Trigonal HgZrF6 from first principles

HgZrF6 was derived from ZnTiF6 (P-31c) by replacing Ti by Zr, then replacing Zn by Hg.

We optimised the atoms and lattice with plane-wave r2SCAN in VASP, keeping the symmetry. We then ran the hybrid HSE06 (VASP) on the result. For comparison we relaxed it with PBEsol (VASP) and the machine-learned potential SevenNet-l3i5.

Computing times, on virtual CPUs of a shared Intel Xeon server
Method | k-points | One run
r2SCAN (VASP) | 7×7×3 | not given
r2SCAN (GPAW) | 7×7×3 | 22 min on 8 CPUs
PBEsol (VASP) | 7×7×3 | not given
GLLB-SC (GPAW) | 7×7×3 | 5 min on 2 CPUs
HSE06 (VASP) | 4×4×2 | not given
HSE06+BSE (VASP) | 4×4×2 | not given
SevenNet-l3i5 | n/a | 1.2 s on 1 CPU
One run is the wall time to compute the 16-atom cell from scratch, at fixed geometry with those k-points, plus any analysis of its bands, orbitals and charges, which differs between methods. The time of a method with +BSE in its name includes its semilocal bands and screening, but not the run whose gap it borrows.

Spin-orbit coupling is left out of the properties listed below, though the crystal holds Hg.

data_HgZrF6
_symmetry_space_group_name_H-M 'P-31c'
_symmetry_Int_Tables_number 163
_cell_length_a 5.32
_cell_length_b 5.32
_cell_length_c 10.554
_cell_angle_alpha 90
_cell_angle_beta 90
_cell_angle_gamma 120
loop_
_atom_site_label
_atom_site_fract_x
_atom_site_fract_y
_atom_site_fract_z
F1 0.0149 0.3136 0.113
Zr1 0 0 0
Hg1 0.3333 0.6667 0.25

Zr has 6 F at 2.02 Å; Hg has 6 F at 2.30 Å.

At 0 K, SevenNet-l3i5 finds no imaginary vibration in a supercell of 64 atoms.

Property | Method and value
Band gap (eV) | r2SCAN gives 4.29, HSE06 gives 5.77, PBEsol gives 3.76
Formation energy (eV/atom) | r2SCAN gives −3.091, PBEsol gives −2.846, SevenNet-l3i5 gives −2.858
Volume per atom (Å³) | r2SCAN gives 16.17, PBEsol gives 17.08, SevenNet-l3i5 gives 18.13
Bulk modulus (GPa) | SevenNet-l3i5 gives 10
Harmonic-mean electron mass (m_e) | r2SCAN gives 0.852

In r2SCAN the gap is indirect; the valence edge is mainly F p and Hg d; the conduction edge is mainly Hg s and F p. GLLB-SC in the program GPAW disagrees on the harmonic-mean electron mass, giving 1.101 m_e. Excitons were added by the Bethe-Salpeter equation (HSE06+BSE, in VASP), on PBEsol bands moved rigidly to the gap of HSE06. In tests, such excitons' binding energies lay up to 35% above those of published calculations. The ions are held still. In a polar crystal their screening weakens the real binding, at times severalfold if it is well under 1 eV. The equation's k-mesh and limited bands can put its refractive index 5% off, or 10% near the absorption edge. HSE06's gap is often 1 to 3 eV too narrow in a wide-gap crystal, and about 1 eV in a thin film, which puts the excitons too low by as much, and an index up to 15% too high. In HSE06+BSE, the lowest direct exciton's binding energy is 2.05 eV, the lowest bright exciton's energy is 3.80 eV and the mean refractive index at 589 nm is 1.68. The binding energy counts from the smallest direct gap, and that exciton is bright.